Magnetic moments of LiMn2O2F3 (Cmcm)

The starting structure is Materials Project mp-753612.

Method
VASP relaxed the atoms and the lattice in PBE+U, with PBE PAW potentials (Li_sv, O, F, Mn_pv), a 520 eV cutoff, Gaussian smearing of 0.05 eV, U = 3.9 eV on Mn d and 7×7×2 k-points along the computed cell's own vectors. r2SCAN was run once at that geometry, with no U, from the same starting spins. The spins are collinear and spin–orbit coupling is left out, so no moment has an orbital part. An atom's moment is the part within a sphere round it, so the atoms' moments needn't add up to the cell's. In a test, such moments on V to Ni lay typically 0.2 to 0.4 μB from measured ordered moments. In a test, a search of spin orders like the one below ended with antiparallel spins for three in four known antiferromagnets, and with parallel ones for seven in eight ferromagnets.

Computing times, on virtual CPUs of a shared Intel Xeon server
Method | k-points | Work | Runs | Total CPU time
PBE+U (VASP) | 7×7×2 | 1 cell of 16 atoms, relaxed | 6 | 2.4 h
r2SCAN (VASP) | 7×7×2 | 1 cell of 16 atoms, fixed geometry | 1 | 72 min
A total includes any relaxation, mostly from another method's geometry, and further runs for band edges, spin states, other properties or references, whose cells and meshes can differ.

The PBE+U formation energy is against the pure elements, each relaxed by the same method but with no U on Mn. It includes the fitted corrections of Wang et al. (2021) that the Materials Project uses: −0.687 eV for each O, −0.462 eV for each F and −1.668 eV for each Mn. In a test on known compounds, such values lay typically 0.05 eV per atom from measured enthalpies, and over 0.18 in one case of ten. It doesn't show whether the crystal is stable against other compounds.

Structure
The crystal is orthorhombic (Cmcm). Its 16-atom cell in POSCAR format:
LiMn2O2F3
1.0
1.8943 -4.9051 0
1.8943 4.9051 0
0 0 10.5842
Li O F Mn
2 4 6 4
Direct
0.3329 0.6671 0.75
0.6671 0.3329 0.25
0.1899 0.8101 0.9448
0.1899 0.8101 0.5552
0.8101 0.1899 0.0552
0.8101 0.1899 0.4448
0.251 0.749 0.25
0.749 0.251 0.75
0.4714 0.5286 0.6209
0.4714 0.5286 0.8791
0.5286 0.4714 0.1209
0.5286 0.4714 0.3791
0.3441 0.6559 0.4421
0.6559 0.3441 0.9421
0.3441 0.6559 0.0579
0.6559 0.3441 0.5579

Spin moments in μB, in the same order of atoms:
PBE+U: 0.00 0.00 0.01 −0.01 −0.01 0.01 0.00 0.00 0.02 −0.02 0.02 −0.02 3.85 3.85 −3.85 −3.85
r2SCAN: 0.00 0.00 0.02 −0.02 −0.02 0.02 0.00 0.00 0.01 −0.01 0.01 −0.01 3.74 3.74 −3.74 −3.74

Results
Net spin moment of the 16-atom cell: PBE+U gives 0.00 μB, r2SCAN gives 0.00 μB
Formation energy: PBE+U gives −2.571 eV/atom
Volume: PBE+U gives 12.29 Å³ per atom

In PBE+U the state given has antiparallel spins that cancel, and a gap at the computed k-points. Its spins started with sizes of 5 μB on Mn. The crystal was first relaxed from a start with parallel spins, and two other patterns of signs were then tried at that geometry. The lower lay 32 meV per atom of Mn below the first state, so it was relaxed in its turn and is the one given. The first had parallel spins, with a net moment of 16.00 μB for this cell. An order that wasn't tried may lie lower. The relaxation kept the symmetry of the atoms and their starting spins. Any distortions of under 0.02 Å were then averaged out.